Relaxed structures: Hf2ZrTiS8

In a sheet of Hf2ZrTiS8, every Hf atom was replaced by V, Sn or Pt. Each began in the structure of Hf2ZrTiS8, and the atoms and the in-plane lattice relaxed within its symmetry.

A sheet of Hf2ZrTiS8, relaxed in PBE (GPAW):
12
Lattice="3.6068 0 0 0 12.4782 0 0 0 15.9512" pbc="T T F"
S 0 1.093 6.524
S 1.803 10.367 6.491
S 1.803 4.246 6.561
S 0 7.174 6.565
Hf 0 9.295 7.94
Zr 1.803 0 7.976
Hf 0 3.183 8.011
Ti 1.803 6.239 7.976
S 0 5.304 9.386
S 1.803 8.232 9.39
S 0 11.386 9.428
S 1.803 2.111 9.461

A sheet of V2ZrTiS8, spin-polarized, relaxed in PBE (GPAW):
12
Lattice="3.4006 0 0 0 11.7674 0 0 0 15.9028" pbc="T T F"
S 0 1.126 6.46
S 1.7 3.922 6.547
S 0 6.838 6.501
S 1.7 9.663 6.501
V 0 8.732 7.918
Zr 1.7 0 7.951
V 0 3.035 7.984
Ti 1.7 5.884 7.951
S 1.7 2.105 9.402
S 0 4.929 9.402
S 1.7 7.845 9.356
S 0 10.641 9.443

A sheet of Sn2ZrTiS8, relaxed in PBE (GPAW):
12
Lattice="3.6168 0 0 0 12.7548 0 0 0 15.9679" pbc="T T F"
S 0 1.055 6.518
S 1.808 10.583 6.487
S 1.808 4.327 6.566
S 0 7.29 6.575
Sn 0 9.514 7.949
Zr 1.808 0 7.984
Sn 0 3.241 8.019
Ti 1.808 6.377 7.984
S 0 5.465 9.393
S 1.808 8.428 9.402
S 1.808 2.172 9.481
S 0 11.7 9.45

A sheet of Pt2ZrTiS8, unstable to distortion according to a learned potential, relaxed in PBE (GPAW):
12
Lattice="3.5686 0 0 0 11.8069 0 0 0 15.9295" pbc="T T F"
S 0 1.047 6.464
S 1.784 9.662 6.528
S 1.784 3.866 6.625
S 0 6.852 6.553
Pt 0 8.834 7.94
Zr 1.784 0 7.965
Pt 0 2.973 7.989
Ti 1.784 5.903 7.965
S 1.784 7.941 9.304
S 1.784 2.145 9.402
S 0 4.955 9.377
S 0 10.76 9.465

A sheet of Pt2ZrTiS8, held on the lattice of Hf2ZrTiS8, relaxed in PBE (GPAW):
12
Lattice="3.6076 0 0 0 12.4767 0 0 0 15.9512" pbc="T T F"
S 0 1.154 6.553
S 0 7.285 6.631
S 1.804 10.234 6.611
S 1.804 4.123 6.694
Zr 1.804 0 7.976
Pt 0 3.157 7.996
Ti 1.804 6.238 7.976
Pt 0 9.32 7.955
S 1.804 2.243 9.34
S 0 5.192 9.32
S 1.804 8.354 9.258
S 0 11.323 9.398
